Relaxed structures: Ga3Al4N7

One point defect at a time was put into Ga3Al4N7: Al vacancy (site 1 of 2); Al vacancy (site 2 of 2); Ga vacancy (site 2 of 2). The perfect cell has 42 atoms. Its lattice was held, and the atoms relaxed.

Ga3Al4N7 (C2/m), relaxed in r2SCAN:
{"group": "C2/m", "cell": {"a": 9.22, "b": 4.116, "c": 6.515, "beta": 98.13}, "sites": [["Al", "4i", 0.1435, 0, 0.4267], ["Al", "4i", 0.2152, 0.5, 0.1423], ["Ga", "2a", 0, 0, 0], ["Ga", "4i", 0.0708, 0.5, 0.7115], ["N", "2b", 0, 0.5, 0], ["N", "4i", 0.0718, 0, 0.7069], ["N", "4i", 0.1485, 0.5, 0.4239], ["N", "4i", 0.2144, 0, 0.141]]}

Ga3Al4N7 (C2/m), relaxed in PBEsol:
{"group": "C2/m", "cell": {"a": 9.231, "b": 4.121, "c": 6.524, "beta": 98.13}, "sites": [["Al", "4i", 0.1435, 0, 0.4263], ["Al", "4i", 0.2152, 0.5, 0.1421], ["Ga", "2a", 0, 0, 0], ["Ga", "4i", 0.0707, 0.5, 0.7112], ["N", "2b", 0, 0.5, 0], ["N", "4i", 0.0719, 0, 0.707], ["N", "4i", 0.1485, 0.5, 0.4239], ["N", "4i", 0.2145, 0, 0.1411]]}

A neutral Al vacancy (site 1 of 2) in Ga3Al4N7 (C2/m), 42-atom cell, spin-polarized, relaxed in r2SCAN:
41
Lattice="-4.61 6.1741 -0.0004 -4.61 -6.1741 -0.0004 -0.9215 4.1161 6.4495" pbc="T T T"
N -4.618 -4.107 0.019
Ga -4.607 -2.063 0.01
N -2.776 -2.041 0.931
N -7.372 -0.021 0.926
Al -2.733 0 0.944
Al -7.392 2.065 0.949
N -2.771 2.061 0.934
Al -2.765 4.11 0.906
Ga -5.563 0.012 1.836
N -5.492 6.167 1.757
N -5.545 -2.05 1.884
Ga -0.964 2.005 1.936
N -5.544 2.059 1.895
Ga -5.572 4.152 1.919
N -3.735 0.003 2.661
N -8.268 2.037 2.738
N -3.661 4.133 2.727
Al -3.646 -2.017 2.77
Al -3.653 2.032 2.756
Al -3.747 6.164 2.764
Al -6.464 -2.013 3.698
N -6.494 -0.001 3.722
Al -6.46 2.013 3.718
N -1.901 2.214 3.712
N -6.514 3.962 3.708
Ga -4.675 8.161 4.549
N -4.577 -2.039 4.57
Ga -4.468 0.007 4.551
N -4.576 2.044 4.572
Ga -4.672 4.178 4.551
N -4.441 6.171 4.623
Al -2.757 2.023 5.491
N -2.77 4.117 5.547
Al -7.363 4.156 5.48
Al -7.339 -0.002 5.567
N -7.37 2.056 5.56
N -7.437 6.174 5.676
Ga -5.508 -2.059 6.41
N -5.528 4.121 6.417
Ga -5.56 6.179 6.361
N -5.526 8.216 6.431

A neutral Al vacancy (site 1 of 2) in Ga3Al4N7 (C2/m), 42-atom cell, spin-polarized, relaxed in PBEsol (doubtful):
41
Lattice="-4.6154 6.1821 -0.0003 -4.6154 -6.1821 -0.0003 -0.9227 4.1214 6.458" pbc="T T T"
N -4.618 -4.111 0.019
Ga -4.611 -2.069 0.012
Al -7.381 -2.068 0.909
N -2.777 -2.042 0.927
N -7.372 -0.018 0.932
Al -2.736 0 0.945
N -2.775 2.062 0.932
Al -7.396 2.068 0.953
Ga -5.559 0.011 1.841
N -5.491 6.177 1.755
N -5.551 -2.063 1.887
Ga -0.967 2.004 1.944
N -5.55 2.071 1.894
Ga -5.581 4.163 1.922
N -3.743 0.003 2.663
N -8.277 2.044 2.744
N -3.662 4.136 2.727
Al -3.652 -2.018 2.771
Al -3.661 2.032 2.757
Al -3.757 6.173 2.769
Al -6.474 -2.012 3.707
N -6.502 -0.001 3.728
Al -6.467 2.012 3.727
N -1.908 2.215 3.72
N -6.524 3.968 3.71
Ga -4.469 0.008 4.549
N -4.586 -2.044 4.58
N -4.587 2.046 4.578
Ga -4.677 4.182 4.556
N -4.45 6.18 4.628
Ga -4.683 8.172 4.558
Al -2.763 2.031 5.503
N -2.782 4.122 5.55
Al -7.369 4.159 5.488
Al -7.345 -0.004 5.575
N -7.383 2.059 5.567
N -7.444 6.181 5.679
Ga -5.518 -2.059 6.424
N -5.536 4.124 6.419
Ga -5.563 6.187 6.368
N -5.533 8.227 6.441

A neutral Al vacancy (site 2 of 2) in Ga3Al4N7 (C2/m), 42-atom cell, relaxed in r2SCAN:
41
Lattice="-4.61 6.1741 -0.0004 -4.61 -6.1741 -0.0004 -0.9215 4.1161 6.4495" pbc="T T T"
Ga -4.562 -1.991 0.027
Ga -4.56 2.002 0.026
Ga -0.133 -0.009 0.068
N -2.771 -2.213 0.903
Al -7.37 -2.011 0.908
N -7.388 -0.001 0.899
Al -7.371 2.011 0.924
N -2.767 2.215 0.922
Ga -5.412 0.009 1.824
Ga -0.985 1.988 1.836
Ga -5.584 4.171 1.848
N -5.525 -2.046 1.88
N -5.525 2.05 1.891
N -5.403 6.171 1.979
Al -3.654 -2.031 2.687
N -8.239 2.049 2.747
Al -3.654 2.044 2.712
N -3.631 4.119 2.75
Al -8.249 -0.008 2.776
N -3.681 0.005 2.85
Al -6.433 -2.06 3.672
N -6.497 0.016 3.7
N -1.889 2.038 3.701
Al -6.456 2.062 3.707
N -6.508 4.117 3.68
Al -6.479 6.172 3.652
N -4.586 -2.074 4.543
Ga -4.635 -0.003 4.611
Ga -9.227 2.06 4.572
N -4.602 2.079 4.574
N -4.585 6.172 4.609
Ga -4.577 4.117 4.661
N -2.702 4.117 5.408
N -7.376 2.057 5.52
Al -7.433 4.121 5.5
N -7.373 6.174 5.524
Al -2.796 2.091 5.573
Al -2.798 6.133 5.591
N -5.553 -0.017 6.443
N -5.696 4.12 6.367
N -5.554 8.246 6.444

A neutral Al vacancy (site 2 of 2) in Ga3Al4N7 (C2/m), 42-atom cell, relaxed in PBEsol:
41
Lattice="-4.6154 6.1821 -0.0003 -4.6154 -6.1821 -0.0003 -0.9227 4.1214 6.458" pbc="T T T"
Ga -4.567 -1.995 0.027
Ga -4.566 2.004 0.028
Ga -0.133 -0.008 0.067
N -2.772 -2.213 0.904
Al -7.378 -2.013 0.907
N -7.396 -0.001 0.901
Al -7.378 2.013 0.922
N -2.77 2.215 0.925
Ga -5.419 0.008 1.827
Ga -0.986 1.992 1.84
N -5.534 -2.053 1.882
N -5.534 2.055 1.894
Ga -5.59 4.177 1.852
N -5.41 6.18 1.982
Al -3.659 -2.034 2.689
Al -3.66 2.046 2.716
Al -8.257 -0.008 2.778
N -8.251 2.054 2.75
N -3.638 4.123 2.755
N -3.684 0.003 2.852
Al -6.44 -2.063 3.677
N -6.504 0.016 3.704
N -1.892 2.042 3.71
Al -6.462 2.065 3.713
N -6.514 4.121 3.687
Al -6.484 6.18 3.663
N -4.592 -2.077 4.55
Ga -4.639 -0.003 4.615
Ga -9.239 2.062 4.578
N -4.606 2.082 4.577
N -4.592 6.182 4.614
Ga -4.583 4.123 4.667
N -2.707 4.124 5.416
N -7.383 2.057 5.526
Al -7.445 4.126 5.508
N -7.379 6.184 5.531
Al -2.799 2.093 5.58
Al -2.801 6.143 5.599
N -5.704 4.124 6.375
N -5.556 -0.014 6.45
N -5.558 8.255 6.453

A neutral Ga vacancy (site 2 of 2) in Ga3Al4N7 (C2/m), 42-atom cell, spin-polarized, relaxed in r2SCAN:
{"group": "P-1", "cell": {"a": 7.705, "b": 7.705, "c": 7.706, "alpha": 69.12, "beta": 60.03, "gamma": 73.5}, "sites": [["Al", "2i", 0.0475, 0.3372, 0.422], ["Al", "2i", 0.0948, 0.6717, 0.8614], ["Al", "2i", 0.228, 0.6789, 0.1415], ["Al", "2i", 0.2789, 0.9989, 0.5812], ["Al", "2i", 0.3793, 0.6678, 0.4278], ["Al", "2i", 0.4226, 0.9982, 0.8599], ["Ga", "2i", 0.1361, 0.0014, 0.2803], ["Ga", "2i", 0.1866, 0.3216, 0.7219], ["Ga", "2i", 0.3367, 0.336, 0.9986], ["Ga", "2i", 0.4695, 0.3339, 0.2936], ["N", "1e", 0.5, 0.5, 0], ["N", "2i", 0.0278, 0.1774, 0.6912], ["N", "2i", 0.0711, 0.5034, 0.1414], ["N", "2i", 0.1236, 0.8256, 0.5788], ["N", "2i", 0.175, 0.1749, 0.9999], ["N", "2i", 0.2122, 0.5069, 0.4232], ["N", "2i", 0.2713, 0.8264, 0.8542], ["N", "2i", 0.3085, 0.1628, 0.291], ["N", "2i", 0.3591, 0.5027, 0.7064], ["N", "2i", 0.4019, 0.8347, 0.1427], ["N", "2i", 0.4557, 0.1585, 0.5779]]}

A neutral Ga vacancy (site 2 of 2) in Ga3Al4N7 (C2/m), 42-atom cell, spin-polarized, relaxed in PBEsol (doubtful):
{"group": "P-1", "cell": {"a": 7.715, "b": 7.715, "c": 7.716, "alpha": 69.12, "beta": 60.03, "gamma": 73.49}, "sites": [["Al", "2i", 0.0483, 0.3373, 0.4214], ["Al", "2i", 0.0939, 0.6724, 0.862], ["Al", "2i", 0.2283, 0.6789, 0.1405], ["Al", "2i", 0.278, 0.9991, 0.5823], ["Al", "2i", 0.3796, 0.6676, 0.4272], ["Al", "2i", 0.4214, 0.9983, 0.8607], ["Ga", "2i", 0.1363, 0.001, 0.2802], ["Ga", "2i", 0.1863, 0.3214, 0.7223], ["Ga", "2i", 0.3367, 0.3356, 0.9985], ["Ga", "2i", 0.4715, 0.333, 0.292], ["N", "1e", 0.5, 0.5, 0], ["N", "2i", 0.0276, 0.1783, 0.6909], ["N", "2i", 0.0707, 0.5033, 0.1418], ["N", "2i", 0.1235, 0.8258, 0.5783], ["N", "2i", 0.1757, 0.1752, 0.0003], ["N", "2i", 0.2125, 0.5066, 0.4229], ["N", "2i", 0.2711, 0.8268, 0.8535], ["N", "2i", 0.3088, 0.1618, 0.2912], ["N", "2i", 0.3584, 0.5028, 0.706], ["N", "2i", 0.4016, 0.8346, 0.1432], ["N", "2i", 0.456, 0.1584, 0.578]]}
